Relaxed structures: SrAu2Ga2

Hydrostatic pressure was applied to SrAu2Ga2. The atoms and the lattice relaxed at each pressure.

SrAu2Ga2 (P4/nmm), relaxed in LDA (GPAW):
{"group": "P4/nmm", "origin": 2, "cell": {"a": 4.435, "c": 10.386}, "sites": [["Au", "2a", 0.25, 0.75, 0], ["Au", "2c", 0.25, 0.25, 0.3707], ["Ga", "2b", 0.25, 0.75, 0.5], ["Ga", "2c", 0.25, 0.25, 0.1276], ["Sr", "2c", 0.25, 0.25, 0.7496]]}

SrAu2Ga2 (P4/nmm), relaxed in r2SCAN+SOC (our DFT code):
{"group": "P4/nmm", "origin": 2, "cell": {"a": 4.498, "c": 10.479}, "sites": [["Au", "2a", 0.25, 0.75, 0], ["Au", "2c", 0.25, 0.25, 0.3713], ["Ga", "2b", 0.25, 0.75, 0.5], ["Ga", "2c", 0.25, 0.25, 0.1261], ["Sr", "2c", 0.25, 0.25, 0.7496]]}

SrAu2Ga2 (P4/nmm), relaxed in HSE06 (our DFT code):
{"group": "P4/nmm", "origin": 2, "cell": {"a": 4.527, "c": 10.571}, "sites": [["Au", "2a", 0.25, 0.75, 0], ["Au", "2c", 0.25, 0.25, 0.3702], ["Ga", "2b", 0.25, 0.75, 0.5], ["Ga", "2c", 0.25, 0.25, 0.125], ["Sr", "2c", 0.25, 0.25, 0.7493]]}

SrAu2Ga2 (P4/nmm), relaxed in HSEsol+SOC (our DFT code):
{"group": "P4/nmm", "origin": 2, "cell": {"a": 4.445, "c": 10.469}, "sites": [["Au", "2a", 0.25, 0.75, 0], ["Au", "2c", 0.25, 0.25, 0.3711], ["Ga", "2b", 0.25, 0.75, 0.5], ["Ga", "2c", 0.25, 0.25, 0.1268], ["Sr", "2c", 0.25, 0.25, 0.7494]]}

SrAu2Ga2 (P4/nmm), at 1 GPa, relaxed in r2SCAN (our DFT code):
{"group": "P4/nmm", "origin": 2, "cell": {"a": 4.493, "c": 10.456}, "sites": [["Au", "2a", 0.25, 0.75, 0], ["Au", "2c", 0.25, 0.25, 0.371], ["Ga", "2b", 0.25, 0.75, 0.5], ["Ga", "2c", 0.25, 0.25, 0.1262], ["Sr", "2c", 0.25, 0.25, 0.7494]]}

SrAu2Ga2 (P4/nmm), at 1 GPa, relaxed in PBEsol (our DFT code):
{"group": "P4/nmm", "origin": 2, "cell": {"a": 4.451, "c": 10.425}, "sites": [["Au", "2a", 0.25, 0.75, 0], ["Au", "2c", 0.25, 0.25, 0.3703], ["Ga", "2b", 0.25, 0.75, 0.5], ["Ga", "2c", 0.25, 0.25, 0.1273], ["Sr", "2c", 0.25, 0.25, 0.7494]]}

SrAu2Ga2 (P4/nmm), at 1 GPa, relaxed in LDA (GPAW):
{"group": "P4/nmm", "origin": 2, "cell": {"a": 4.415, "c": 10.368}, "sites": [["Au", "2a", 0.25, 0.75, 0], ["Au", "2c", 0.25, 0.25, 0.3705], ["Ga", "2b", 0.25, 0.75, 0.5], ["Ga", "2c", 0.25, 0.25, 0.1281], ["Sr", "2c", 0.25, 0.25, 0.7494]]}

SrAu2Ga2 (P4/nmm), at 1 GPa, relaxed in r2SCAN+SOC (our DFT code):
{"group": "P4/nmm", "origin": 2, "cell": {"a": 4.476, "c": 10.452}, "sites": [["Au", "2a", 0.25, 0.75, 0], ["Au", "2c", 0.25, 0.25, 0.3713], ["Ga", "2b", 0.25, 0.75, 0.5], ["Ga", "2c", 0.25, 0.25, 0.1267], ["Sr", "2c", 0.25, 0.25, 0.7496]]}

SrAu2Ga2 (P4/nmm), at 1 GPa, relaxed in HSE06 (our DFT code):
{"group": "P4/nmm", "origin": 2, "cell": {"a": 4.505, "c": 10.535}, "sites": [["Au", "2a", 0.25, 0.75, 0], ["Au", "2c", 0.25, 0.25, 0.37], ["Ga", "2b", 0.25, 0.75, 0.5], ["Ga", "2c", 0.25, 0.25, 0.1256], ["Sr", "2c", 0.25, 0.25, 0.749]]}

SrAu2Ga2 (P4/nmm), at 1 GPa, relaxed in HSEsol+SOC (our DFT code):
{"group": "P4/nmm", "origin": 2, "cell": {"a": 4.424, "c": 10.447}, "sites": [["Au", "2a", 0.25, 0.75, 0], ["Au", "2c", 0.25, 0.25, 0.3709], ["Ga", "2b", 0.25, 0.75, 0.5], ["Ga", "2c", 0.25, 0.25, 0.1274], ["Sr", "2c", 0.25, 0.25, 0.7493]]}

SrAu2Ga2 (P4/nmm), at 2 GPa, relaxed in r2SCAN (our DFT code):
{"group": "P4/nmm", "origin": 2, "cell": {"a": 4.473, "c": 10.43}, "sites": [["Au", "2a", 0.25, 0.75, 0], ["Au", "2c", 0.25, 0.25, 0.3709], ["Ga", "2b", 0.25, 0.75, 0.5], ["Ga", "2c", 0.25, 0.25, 0.1267], ["Sr", "2c", 0.25, 0.25, 0.7493]]}

SrAu2Ga2 (P4/nmm), at 2 GPa, relaxed in PBEsol (our DFT code):
{"group": "P4/nmm", "origin": 2, "cell": {"a": 4.43, "c": 10.403}, "sites": [["Au", "2a", 0.25, 0.75, 0], ["Au", "2c", 0.25, 0.25, 0.3702], ["Ga", "2b", 0.25, 0.75, 0.5], ["Ga", "2c", 0.25, 0.25, 0.1279], ["Sr", "2c", 0.25, 0.25, 0.7493]]}

SrAu2Ga2 (P4/nmm), at 2 GPa, relaxed in LDA (GPAW):
{"group": "P4/nmm", "origin": 2, "cell": {"a": 4.395, "c": 10.353}, "sites": [["Au", "2a", 0.25, 0.75, 0], ["Au", "2c", 0.25, 0.25, 0.3705], ["Ga", "2b", 0.25, 0.75, 0.5], ["Ga", "2c", 0.25, 0.25, 0.1287], ["Sr", "2c", 0.25, 0.25, 0.7493]]}

SrAu2Ga2 (P4/nmm), at 2 GPa, relaxed in r2SCAN+SOC (our DFT code):
{"group": "P4/nmm", "origin": 2, "cell": {"a": 4.454, "c": 10.43}, "sites": [["Au", "2a", 0.25, 0.75, 0], ["Au", "2c", 0.25, 0.25, 0.3713], ["Ga", "2b", 0.25, 0.75, 0.5], ["Ga", "2c", 0.25, 0.25, 0.1274], ["Sr", "2c", 0.25, 0.25, 0.7495]]}

SrAu2Ga2 (P4/nmm), at 2 GPa, relaxed in HSE06 (our DFT code):
{"group": "P4/nmm", "origin": 2, "cell": {"a": 4.483, "c": 10.504}, "sites": [["Au", "2a", 0.25, 0.75, 0], ["Au", "2c", 0.25, 0.25, 0.3699], ["Ga", "2b", 0.25, 0.75, 0.5], ["Ga", "2c", 0.25, 0.25, 0.1261], ["Sr", "2c", 0.25, 0.25, 0.7489]]}

SrAu2Ga2 (P4/nmm), at 2 GPa, relaxed in HSEsol+SOC (our DFT code):
{"group": "P4/nmm", "origin": 2, "cell": {"a": 4.404, "c": 10.426}, "sites": [["Au", "2a", 0.25, 0.75, 0], ["Au", "2c", 0.25, 0.25, 0.3706], ["Ga", "2b", 0.25, 0.75, 0.5], ["Ga", "2c", 0.25, 0.25, 0.1279], ["Sr", "2c", 0.25, 0.25, 0.7491]]}

SrAu2Ga2 (P4/nmm), at 3 GPa, relaxed in r2SCAN (our DFT code):
{"group": "P4/nmm", "origin": 2, "cell": {"a": 4.452, "c": 10.408}, "sites": [["Au", "2a", 0.25, 0.75, 0], ["Au", "2c", 0.25, 0.25, 0.3709], ["Ga", "2b", 0.25, 0.75, 0.5], ["Ga", "2c", 0.25, 0.25, 0.1273], ["Sr", "2c", 0.25, 0.25, 0.7492]]}

SrAu2Ga2 (P4/nmm), at 3 GPa, relaxed in PBEsol (our DFT code):
{"group": "P4/nmm", "origin": 2, "cell": {"a": 4.409, "c": 10.39}, "sites": [["Au", "2a", 0.25, 0.75, 0], ["Au", "2c", 0.25, 0.25, 0.3701], ["Ga", "2b", 0.25, 0.75, 0.5], ["Ga", "2c", 0.25, 0.25, 0.1285], ["Sr", "2c", 0.25, 0.25, 0.7493]]}

SrAu2Ga2 (P4/nmm), at 3 GPa, relaxed in LDA (GPAW):
{"group": "P4/nmm", "origin": 2, "cell": {"a": 4.375, "c": 10.342}, "sites": [["Au", "2a", 0.25, 0.75, 0], ["Au", "2c", 0.25, 0.25, 0.3703], ["Ga", "2b", 0.25, 0.75, 0.5], ["Ga", "2c", 0.25, 0.25, 0.1292], ["Sr", "2c", 0.25, 0.25, 0.7493]]}

SrAu2Ga2 (P4/nmm), at 3 GPa, relaxed in r2SCAN+SOC (our DFT code):
{"group": "P4/nmm", "origin": 2, "cell": {"a": 4.433, "c": 10.411}, "sites": [["Au", "2a", 0.25, 0.75, 0], ["Au", "2c", 0.25, 0.25, 0.3712], ["Ga", "2b", 0.25, 0.75, 0.5], ["Ga", "2c", 0.25, 0.25, 0.128], ["Sr", "2c", 0.25, 0.25, 0.7494]]}

SrAu2Ga2 (P4/nmm), at 3 GPa, relaxed in HSE06 (our DFT code):
{"group": "P4/nmm", "origin": 2, "cell": {"a": 4.461, "c": 10.479}, "sites": [["Au", "2a", 0.25, 0.75, 0], ["Au", "2c", 0.25, 0.25, 0.3699], ["Ga", "2b", 0.25, 0.75, 0.5], ["Ga", "2c", 0.25, 0.25, 0.1268], ["Sr", "2c", 0.25, 0.25, 0.7489]]}

SrAu2Ga2 (P4/nmm), at 3 GPa, relaxed in HSEsol+SOC (our DFT code):
{"group": "P4/nmm", "origin": 2, "cell": {"a": 4.385, "c": 10.408}, "sites": [["Au", "2a", 0.25, 0.75, 0], ["Au", "2c", 0.25, 0.25, 0.3703], ["Ga", "2b", 0.25, 0.75, 0.5], ["Ga", "2c", 0.25, 0.25, 0.1284], ["Sr", "2c", 0.25, 0.25, 0.7489]]}

SrAu2Ga2 (P4/nmm), at 4 GPa, relaxed in r2SCAN (our DFT code):
{"group": "P4/nmm", "origin": 2, "cell": {"a": 4.432, "c": 10.39}, "sites": [["Au", "2a", 0.25, 0.75, 0], ["Au", "2c", 0.25, 0.25, 0.3709], ["Ga", "2b", 0.25, 0.75, 0.5], ["Ga", "2c", 0.25, 0.25, 0.1279], ["Sr", "2c", 0.25, 0.25, 0.7492]]}

SrAu2Ga2 (P4/nmm), at 4 GPa, relaxed in PBEsol (our DFT code):
{"group": "P4/nmm", "origin": 2, "cell": {"a": 4.387, "c": 10.377}, "sites": [["Au", "2a", 0.25, 0.75, 0], ["Au", "2c", 0.25, 0.25, 0.3701], ["Ga", "2b", 0.25, 0.75, 0.5], ["Ga", "2c", 0.25, 0.25, 0.1291], ["Sr", "2c", 0.25, 0.25, 0.7493]]}

SrAu2Ga2 (P4/nmm), at 4 GPa, relaxed in LDA (GPAW):
{"group": "P4/nmm", "origin": 2, "cell": {"a": 4.356, "c": 10.334}, "sites": [["Au", "2a", 0.25, 0.75, 0], ["Au", "2c", 0.25, 0.25, 0.3701], ["Ga", "2b", 0.25, 0.75, 0.5], ["Ga", "2c", 0.25, 0.25, 0.1297], ["Sr", "2c", 0.25, 0.25, 0.7492]]}

SrAu2Ga2 (P4/nmm), at 4 GPa, relaxed in r2SCAN+SOC (our DFT code):
{"group": "P4/nmm", "origin": 2, "cell": {"a": 4.413, "c": 10.397}, "sites": [["Au", "2a", 0.25, 0.75, 0], ["Au", "2c", 0.25, 0.25, 0.371], ["Ga", "2b", 0.25, 0.75, 0.5], ["Ga", "2c", 0.25, 0.25, 0.1285], ["Sr", "2c", 0.25, 0.25, 0.7493]]}

SrAu2Ga2 (P4/nmm), at 4 GPa, relaxed in HSE06 (our DFT code):
{"group": "P4/nmm", "origin": 2, "cell": {"a": 4.441, "c": 10.454}, "sites": [["Au", "2a", 0.25, 0.75, 0], ["Au", "2c", 0.25, 0.25, 0.3701], ["Ga", "2b", 0.25, 0.75, 0.5], ["Ga", "2c", 0.25, 0.25, 0.1273], ["Sr", "2c", 0.25, 0.25, 0.7491]]}

SrAu2Ga2 (P4/nmm), at 4 GPa, relaxed in HSEsol+SOC (our DFT code):
{"group": "P4/nmm", "origin": 2, "cell": {"a": 4.366, "c": 10.394}, "sites": [["Au", "2a", 0.25, 0.75, 0], ["Au", "2c", 0.25, 0.25, 0.3702], ["Ga", "2b", 0.25, 0.75, 0.5], ["Ga", "2c", 0.25, 0.25, 0.129], ["Sr", "2c", 0.25, 0.25, 0.7491]]}
